Crystal record: Sr2PdLiAs2 (Pmma)

Sr2PdLiAs2 was derived from Sr2PdCuAs2 (P-6m2) by replacing Cu by Li, then rearranging the Li and Pd atoms into a pattern of space group Pmma.

We optimised the atoms and lattice with plane-wave PBEsol in VASP, keeping the symmetry. We then ran r2SCAN (GPAW) and SCAN+rVV10 (VASP) on the result. For comparison we relaxed it with the machine-learned potential MACE-MPA-0.

Computing times, on virtual CPUs of a shared Intel Xeon server
Method | k-points | One run
PBEsol (VASP) | 8×5×4 | not given
r2SCAN (GPAW) | 8×5×4 | 4.4 min on 8 CPUs
SCAN+rVV10 (VASP) | 8×5×4 | not given
MACE-MPA-0 | n/a | under 1 s on 1 CPU
One run is the wall time to compute the 12-atom cell from scratch, at fixed geometry with those k-points, plus any analysis of its bands, orbitals and charges, which differs between methods.

SCAN+rVV10 is the meta-GGA SCAN with nonlocal correlation for dispersion forces. The density of states is a broadened average over interpolated bands, and can be 20% or more from the value at the Fermi level itself.

The crystal is orthorhombic (Pmma). Its primitive cell in POSCAR format:
Sr2PdLiAs2
1.0
4.2795 0 0
0 -7.534 0
0 0 -8.5872
Li Pd As Sr
2 2 4 4
Direct
0 0.3307 0.5
0 0.6698 0
0.5 0.8333 0.5
0.5 0.1672 0
0 0.6644 0.5
0.5 0.1666 0.5
0 0.3361 0
0.5 0.8339 0
0 0.0003 0.75
0.5 0.5003 0.75
0 0.0003 0.25
0.5 0.5003 0.25

At 0 K, MACE-MPA-0 finds no imaginary vibration in a supercell of 24 atoms. In PBEsol another ordering, of space group Amm2, lies 23 meV/atom lower.

Formation energy (eV/atom): PBEsol gives −0.955, MACE-MPA-0 gives −0.948
Volume per atom (Å³): PBEsol gives 23.07, MACE-MPA-0 gives 23.63
Bulk modulus (GPa): MACE-MPA-0 gives 51
Density of states within 0.4 eV of E_F (states/eV per atom): PBEsol gives 0.35, r2SCAN gives 0.29, SCAN+rVV10 gives 0.28

It has no band gap in PBEsol, and the states at the Fermi level are mainly Pd d and As p.